Relaxed structures: Ni6AlBi

One point defect at a time was put into Ni6AlBi: Al vacancy; Bi vacancy. The perfect cell has 32 atoms. Its lattice was held, and the atoms relaxed.

Ni6AlBi (P4/mmm), relaxed in PBEsol (VASP):
{"group": "P4/mmm", "cell": {"a": 3.663, "c": 7.236}, "sites": [["Al", "1b", 0, 0, 0.5], ["Bi", "1a", 0, 0, 0], ["Ni", "1c", 0.5, 0.5, 0], ["Ni", "1d", 0.5, 0.5, 0.5], ["Ni", "4i", 0, 0.5, 0.2695]]}

A neutral Al vacancy in Ni6AlBi (P4/mmm), 32-atom cell, spin-polarized, relaxed in PBEsol (VASP):
{"group": "I4/mmm", "cell": {"a": 7.326, "c": 14.472}, "sites": [["Al", "2b", 0, 0, 0.5], ["Al", "4c", 0, 0.5, 0], ["Bi", "4d", 0, 0.5, 0.25], ["Bi", "4e", 0, 0, 0.2459], ["Ni", "8f", 0.25, 0.25, 0.25], ["Ni", "8h", 0.2469, 0.2469, 0.5], ["Ni", "16n", 0, 0.245, 0.1091], ["Ni", "16n", 0, 0.2501, 0.3838]]}

A neutral Bi vacancy in Ni6AlBi (P4/mmm), 32-atom cell, spin-polarized, relaxed in PBEsol (VASP):
{"group": "I4/mmm", "cell": {"a": 7.326, "c": 14.472}, "sites": [["Al", "4d", 0, 0.5, 0.25], ["Al", "4e", 0, 0, 0.2496], ["Bi", "2b", 0, 0, 0.5], ["Bi", "4c", 0, 0.5, 0], ["Ni", "8f", 0.25, 0.25, 0.25], ["Ni", "8h", 0.2319, 0.2319, 0], ["Ni", "16n", 0, 0.2417, 0.1319], ["Ni", "16n", 0, 0.2505, 0.3654]]}
